Relaxed structures: Au2ZnSnSe4

The Sn and Au atoms of Au2ZnSnSe4 were arranged in different patterns on the sites that they share. All patterns used one cell of 16 atoms with 6 of these sites, and the atoms and the lattice relaxed.

Au2ZnSnSe4 (C2), relaxed in PBEsol:
{"group": "C2", "cell": {"a": 8.374, "b": 11.612, "c": 5.922, "beta": 134.99}, "sites": [["Au", "2a", 0, 0.9999, 0], ["Au", "2b", 0, 0.25, 0.5], ["Se", "4c", 0.2398, 0.8695, 0.9836], ["Se", "4c", 0.2438, 0.6305, 0.5041], ["Sn", "2a", 0, 0.5001, 0], ["Zn", "2b", 0, 0.7501, 0.5]]}
